Relaxed structures: Be3Ni

One point defect at a time was put into Be3Ni: Ni vacancy; H interstitial. The perfect cell has 36 atoms. Its lattice was held, and the atoms relaxed.

Be3Ni (I4/mmm), relaxed in PBEsol (VASP):
{"group": "I4/mmm", "cell": {"a": 3.127, "c": 6.794}, "sites": [["Be", "2b", 0, 0, 0.5], ["Be", "4d", 0, 0.5, 0.25], ["Ni", "2a", 0, 0, 0]]}

A neutral Ni vacancy in Be3Ni (I4/mmm), 36-atom cell, relaxed in PBEsol (VASP):
{"group": "I4/mmm", "cell": {"a": 9.38, "c": 6.794}, "sites": [["Be", "2b", 0, 0, 0.5], ["Be", "4d", 0, 0.5, 0.25], ["Be", "8h", 0.1476, 0.1476, 0], ["Be", "8j", 0, 0.3402, 0.5], ["Be", "16k", 0.1668, 0.3332, 0.25], ["Be", "16n", 0, 0.1696, 0.2673], ["Ni", "8h", 0.1754, 0.1754, 0.5], ["Ni", "8i", 0, 0.325, 0]]}

A neutral H interstitial in Be3Ni (I4/mmm), 36-atom cell, relaxed in PBEsol (VASP):
{"group": "I4mm", "cell": {"a": 9.38, "c": 6.794}, "sites": [["Be", "2a", 0, 0, 0.8448], ["Be", "4b", 0, 0.5, 0.0843], ["Be", "8c", 0.1688, 0.1688, 0.3321], ["Be", "8d", 0, 0.1673, 0.0846], ["Be", "8d", 0, 0.1743, 0.585], ["Be", "8d", 0, 0.334, 0.8359], ["Be", "16e", 0.1662, 0.3325, 0.0833], ["H", "2a", 0, 0, 0.5583], ["Ni", "2a", 0, 0, 0.3283], ["Ni", "8c", 0.1654, 0.1654, 0.8328], ["Ni", "8d", 0, 0.3334, 0.3338]]}
